Monoclinic Ti7CrCN3 from first principles

Ti7CrCN3 was derived from Ti8CN3 (C222; itself made from Ti2N by substitution) by replacing 12.5% of the Ti by Cr in an ordered pattern.

Method
Structure relaxed by PBEsol in the program Quantum ESPRESSO. Relaxed separately: the machine-learned potential MACE-MPA-0.

Computing times, on virtual CPUs of a shared server
Method | k-points | One run
PBEsol (Quantum ESPRESSO) | 7×7×5 | 2.6 min on 8 CPUs
SCAN (VASP) | 7×7×5 | not given
MACE-MPA-0 | n/a | under 1 s on 1 CPU
One run is the wall time to compute the 12-atom cell from scratch, at fixed geometry with those k-points, plus any analysis of its bands, orbitals and charges, which differs between methods.

The properties listed below are for a state with no moment on Cr. The formation energy's elemental references include diamond-cubic C. The density of states is a broadened average over interpolated bands, and can be 20% or more from the value at the Fermi level itself.

Structure
Monoclinic, C2 (No. 5), with a = 5.789 Å, b = 8.680 Å, c = 5.799 Å, β = 92.0°
C 2b (0, 0.498, 1/2)
N 2a (0, 0.003, 0), 4c (0.242, 0.748, 0.244)
Cr 2a (0, 0.780, 0)
Ti 4c (0.234, 0.516, 0.234), 2a (0, 0.235, 0), 4c (0.238, 0.980, 0.256), 2b (0, 0.261, 1/2), 2b (0, 0.733, 1/2)

Stability
At 0 K, MACE-MPA-0 finds no imaginary vibration in a supercell of 48 atoms. Its PBEsol energy of mixing from Ti8CN3 and Cr8CN3 in the C222 structure is +8 meV/atom.

Properties
Method | Formation energy (eV/atom) | Volume per atom (Å³) | Bulk modulus (GPa) | Density of states within 0.4 eV of E_F (states/eV per atom)
PBEsol | −1.159 | 12.13 | n/a | 0.54
MACE-MPA-0 | −1.020 | 12.57 | 162 | n/a

It has no band gap in PBEsol, and the states at the Fermi level are mainly Ti d and Cr d. The tight-binding model GFN1-xTB disagrees on the bulk modulus, giving 209 GPa.